Relaxed structures: CuCo3

Shear strain was applied to CuCo3 between [1-100] and [0001]. The strain is the decrease of the right angle between them, in hundredths of a radian. Only the atoms relaxed in the strained cells.

CuCo3 (P-6m2), +1.12% shear strain between [1-100] and [0001], spin-polarized, relaxed in PBE (Quantum ESPRESSO):
{"group": "Cm", "cell": {"a": 4.328, "b": 2.499, "c": 8.236, "beta": 90.64}, "sites": [["Co", "2a", 0.1651, 0.5, 0.7584], ["Co", "2a", 0.1684, 0.5, 0.2416], ["Co", "2a", 0.3334, 0, 0], ["Cu", "2a", 0.3331, 0, 0.5]]}

CuCo3 (P-6m2), +1.12% shear strain between [1-100] and [0001], spin-polarized, relaxed in PBEsol (SIESTA):
{"group": "Cm", "cell": {"a": 4.267, "b": 2.464, "c": 8.077, "beta": 90.64}, "sites": [["Co", "2a", 0.1653, 0.5, 0.7576], ["Co", "2a", 0.1687, 0.5, 0.2424], ["Co", "2a", 0.3334, 0, 0], ["Cu", "2a", 0.3326, 0, 0.4999]]}

CuCo3 (P-6m2), +2.25% shear strain between [1-100] and [0001], spin-polarized, relaxed in PBE (Quantum ESPRESSO):
{"group": "Cm", "cell": {"a": 4.329, "b": 2.499, "c": 8.236, "beta": 91.29}, "sites": [["Co", "2a", 0.1636, 0.5, 0.7585], ["Co", "2a", 0.1705, 0.5, 0.2415], ["Co", "2a", 0.3334, 0, 0], ["Cu", "2a", 0.3324, 0, 0.5]]}

CuCo3 (P-6m2), +2.25% shear strain between [1-100] and [0001], spin-polarized, relaxed in PBEsol (SIESTA):
{"group": "Cm", "cell": {"a": 4.267, "b": 2.464, "c": 8.077, "beta": 91.29}, "sites": [["Co", "2a", 0.1643, 0.5, 0.7575], ["Co", "2a", 0.1703, 0.5, 0.2426], ["Co", "2a", 0.3327, 0, 0.0001], ["Cu", "2a", 0.3327, 0, 0.4999]]}

CuCo3 (P-6m2), +3.38% shear strain between [1-100] and [0001], spin-polarized, relaxed in PBE (Quantum ESPRESSO):
{"group": "Cm", "cell": {"a": 4.329, "b": 2.499, "c": 8.237, "beta": 91.94}, "sites": [["Co", "2a", 0.1623, 0.5, 0.7585], ["Co", "2a", 0.1729, 0.5, 0.2415], ["Co", "2a", 0.3336, 0, 0], ["Cu", "2a", 0.3312, 0, 0.5]]}

CuCo3 (P-6m2), +3.38% shear strain between [1-100] and [0001], spin-polarized, relaxed in r2SCAN (VASP):
{"group": "Cm", "cell": {"a": 4.281, "b": 2.471, "c": 8.263, "beta": 91.94}, "sites": [["Co", "2a", 0.1637, 0.5, 0.7573], ["Co", "2a", 0.1716, 0.5, 0.2427], ["Co", "2a", 0.3331, 0, 0.0001], ["Cu", "2a", 0.3316, 0, 0.5]]}

CuCo3 (P-6m2), +3.38% shear strain between [1-100] and [0001], spin-polarized, relaxed in PBEsol (SIESTA):
{"group": "Cm", "cell": {"a": 4.268, "b": 2.464, "c": 8.078, "beta": 91.94}, "sites": [["Co", "2a", 0.1627, 0.5, 0.7574], ["Co", "2a", 0.1729, 0.5, 0.2425], ["Co", "2a", 0.3329, 0, 0.0001], ["Cu", "2a", 0.3315, 0, 0.5]]}
